Relaxed structures: TiWO5

In TiWO5, every Ti atom was replaced by V, Sn or Hf. Each began in the structure of TiWO5, and the atoms and the lattice relaxed within its symmetry.

HfWO5 (I4mm), held on the lattice of TiWO5, relaxed in PBEsol (VASP):
{"group": "I4mm", "cell": {"a": 5.134, "c": 9.235}, "sites": [["Hf", "2a", 0, 0, 0.8001], ["O", "2a", 0, 0, 0.0055], ["O", "8c", 0.2416, 0.2416, 0.2492], ["W", "2a", 0, 0, 0.1974]]}
